Crystal record: Sc6B2TlSn (Fm-3m)

This crystal was modelled from Sc3BPb (Pm-3m) by replacing Pb by Sn, then replacing 50% of the Sn by Tl in an ordered pattern.

We optimised the atoms and lattice with plane-wave PBEsol in VASP, keeping the symmetry. For comparison we relaxed it with the machine-learned potential PET-OMat-S and r2SCAN (VASP).

Computing times, on virtual CPUs of a shared server
Method | k-points | One run
PBEsol (VASP) | 6×6×6 | 2.3 min on 1 CPU
r2SCAN (VASP) | 6×6×6 | 3.3 min on 2 CPUs
PET-OMat-S | n/a | under 1 s on 1 CPU
One run is the wall time to compute the 10-atom cell from scratch, at fixed geometry with those k-points, plus any analysis of its bands, orbitals and charges, which differs between methods.

The density of states is a broadened average over interpolated bands, and can be 20% or more from the value at the Fermi level itself.

The crystal is cubic (Fm-3m). Its primitive cell in POSCAR format:
Sc6B2TlSn
1.0
5.3312 1.8849 -3.2647
5.3312 -3.7697 0
-5.3312 -1.8849 -3.2647
B Sc Tl Sn
2 6 1 1
Direct
0.25 0.25 0.75
0.75 0.75 0.25
0.5 0 0
0 0.5 0.5
0 0.5 0
0.5 0 0.5
0 0 0.5
0.5 0.5 0
0 0 0
0.5 0.5 0.5

Property | Method and value
Formation energy (eV/atom) | PBEsol gives −0.517, PET-OMat-S gives −0.490
Volume per atom (Å³) | PBEsol gives 19.68, PET-OMat-S gives 20.39, r2SCAN gives 20.30
Bulk modulus (GPa) | PET-OMat-S gives 84
Density of states within 0.4 eV of E_F (states/eV per atom) | PBEsol gives 0.53, r2SCAN gives 0.42
Shear modulus (GPa) | PET-OMat-S gives 62
Debye temperature from elasticity (K) | PET-OMat-S gives 423

It has no band gap in PBEsol, and the states at the Fermi level are mainly Sc d.

At 0 K, PBEsol finds no imaginary vibration at the zone centre. Its PBEsol energy of mixing from Sc3BSn and Sc3BTl in the Pm-3m structure is −6 meV/atom.